Relaxed structures: MgLaPt4Al2

One point defect at a time was put into MgLaPt4Al2: La-on-Mg antisite; Pt interstitial. The perfect cell has 32 atoms. Its lattice was held, and the atoms relaxed.

MgLaPt4Al2 (R-3m), relaxed in r2SCAN+SOC:
{"group": "R-3m", "cell": {"a": 4.287, "c": 26.879}, "sites": [["Al", "6c", 0, 0, 0.2356], ["La", "3a", 0, 0, 0], ["Mg", "3b", 0, 0, 0.5], ["Pt", "6c", 0, 0, 0.133], ["Pt", "6c", 0, 0, 0.4048]]}

A neutral La-on-Mg antisite in MgLaPt4Al2 (R-3m), 32-atom cell, relaxed in r2SCAN:
{"group": "R-3m", "cell": {"a": 8.58, "c": 26.911}, "sites": [["Al", "6c", 0, 0, 0.2589], ["Al", "18h", 0.0089, 0.5044, 0.2607], ["La", "3a", 0, 0, 0], ["La", "3b", 0, 0, 0.5], ["La", "9d", 0, 0.5, 0.5], ["Mg", "9e", 0, 0.5, 0], ["Pt", "6c", 0, 0, 0.1024], ["Pt", "6c", 0, 0, 0.3652], ["Pt", "18h", 0.0033, 0.5017, 0.0969], ["Pt", "18h", 0.0161, 0.5081, 0.3726]]}

A neutral La-on-Mg antisite in MgLaPt4Al2 (R-3m), 32-atom cell, relaxed in PBEsol:
{"group": "R-3m", "cell": {"a": 8.558, "c": 26.551}, "sites": [["Al", "6c", 0, 0, 0.2427], ["Al", "18h", 0.0074, 0.5037, 0.76], ["La", "3a", 0, 0, 0], ["La", "3b", 0, 0, 0.5], ["La", "9e", 0, 0.5, 0], ["Mg", "9d", 0, 0.5, 0.5], ["Pt", "6c", 0, 0, 0.1339], ["Pt", "6c", 0, 0, 0.3968], ["Pt", "18h", 0.0034, 0.5017, 0.5978], ["Pt", "18h", 0.0153, 0.5076, 0.8733]]}

A neutral La-on-Mg antisite in MgLaPt4Al2 (R-3m), 32-atom cell, relaxed in r2SCAN+SOC:
{"group": "R-3m", "cell": {"a": 8.573, "c": 26.879}, "sites": [["Al", "6c", 0, 0, 0.2414], ["Al", "18h", 0.0085, 0.5043, 0.7605], ["La", "3a", 0, 0, 0], ["La", "3b", 0, 0, 0.5], ["La", "9e", 0, 0.5, 0], ["Mg", "9d", 0, 0.5, 0.5], ["Pt", "6c", 0, 0, 0.1346], ["Pt", "6c", 0, 0, 0.3977], ["Pt", "18h", 0.0033, 0.5016, 0.5966], ["Pt", "18h", 0.0162, 0.5081, 0.8727]]}

A neutral Pt interstitial in MgLaPt4Al2 (R-3m), 32-atom cell, relaxed in r2SCAN:
33
Lattice="8.5804 0 0 4.2902 7.4309 0 -4.2902 -2.477 8.9704" pbc="T T T"
La 4.504 0.108 0.082
La 8.397 0.106 0.081
La 6.449 3.476 0.082
Pt 4.301 2.471 1.954
Pt 8.597 2.47 1.955
Pt 6.449 6.184 2.003
Pt 10.74 6.182 1.955
Al 2.159 1.208 2.647
Al 4.324 4.957 2.647
Al 8.575 4.957 2.646
Al 6.449 1.231 2.744
Pt 2.159 3.708 3.478
Pt 0.009 -0.005 3.609
Pt 4.309 -0.005 3.609
Pt 6.449 3.701 3.609
Mg -2.131 -1.236 4.507
Mg 0.004 2.464 4.507
Mg 4.313 2.464 4.506
Mg 6.449 6.184 4.499
Pt 2.159 1.212 5.367
Pt 6.449 1.231 5.445
Pt 4.32 4.955 5.367
Pt 8.578 4.955 5.367
Al 2.158 3.708 5.966
Al 0.006 -0.004 6.346
Al 4.312 -0.004 6.345
Al 6.449 3.699 6.345
Pt 2.159 -1.247 7.03
Pt -2.131 -1.214 7.062
Pt -0.014 2.453 7.062
Pt 4.331 2.453 7.061
Pt 2.162 3.706 8.329
La -2.133 1.231 8.953

A neutral Pt interstitial in MgLaPt4Al2 (R-3m), 32-atom cell, relaxed in PBEsol:
33
Lattice="8.5583 0 0 4.2792 7.4117 0 -4.2792 -2.4706 8.8503" pbc="T T T"
La 4.491 0.106 0.076
La 8.375 0.106 0.076
La 6.432 3.469 0.076
Pt 4.293 2.463 1.904
Pt 8.572 2.462 1.904
Pt 10.712 6.169 1.904
Pt 6.432 6.169 1.972
Al 2.153 1.203 2.584
Al 4.314 4.945 2.584
Al 8.551 4.945 2.584
Al 6.433 1.227 2.684
Pt 2.153 3.698 3.385
Pt 0.009 -0.005 3.548
Pt 4.297 -0.005 3.548
Pt 6.433 3.693 3.548
Mg -2.126 -1.235 4.446
Mg 0.006 2.458 4.446
Mg 4.3 2.458 4.446
Mg 6.432 6.169 4.449
Pt 2.153 1.205 5.323
Pt 4.313 4.944 5.323
Pt 8.552 4.945 5.323
Pt 6.433 1.227 5.39
Al 2.153 3.698 5.863
Al 0.003 -0.002 6.29
Al 4.304 -0.002 6.29
Al 6.433 3.685 6.29
Pt -2.126 -1.217 6.996
Pt 2.154 -1.243 6.962
Pt -0.009 2.45 6.996
Pt 4.316 2.449 6.996
Pt 2.154 3.697 8.214
La -2.126 1.227 8.827

A neutral Pt interstitial in MgLaPt4Al2 (R-3m), 32-atom cell, relaxed in r2SCAN+SOC:
33
Lattice="8.5732 0 0 4.2866 7.4246 0 -4.2866 -2.4749 8.9596" pbc="T T T"
La 4.504 0.109 0.078
La 8.383 0.11 0.078
La 6.444 3.47 0.078
Pt 4.299 2.468 1.959
Pt 8.589 2.468 1.959
Pt 6.443 6.179 1.994
Pt 10.73 6.177 1.959
Al 2.157 1.207 2.636
Al 4.32 4.953 2.636
Al 8.568 4.953 2.637
Al 6.444 1.229 2.739
Pt 2.157 3.704 3.475
Pt 0.009 -0.005 3.604
Pt 4.305 -0.005 3.604
Pt 6.444 3.698 3.604
Mg -2.129 -1.235 4.504
Mg 0.005 2.462 4.504
Mg 4.31 2.462 4.503
Mg 6.444 6.179 4.487
Pt 2.157 1.208 5.36
Pt 6.444 1.229 5.447
Pt 4.319 4.952 5.36
Pt 8.569 4.952 5.36
Al 2.157 3.704 5.963
Al 0.006 -0.003 6.342
Al 4.309 -0.003 6.342
Al 6.444 3.695 6.342
Pt 2.157 -1.245 7.01
Pt -2.129 -1.222 7.052
Pt -0.007 2.455 7.052
Pt 4.322 2.455 7.051
Pt 2.157 3.704 8.326
La -2.129 1.229 8.948
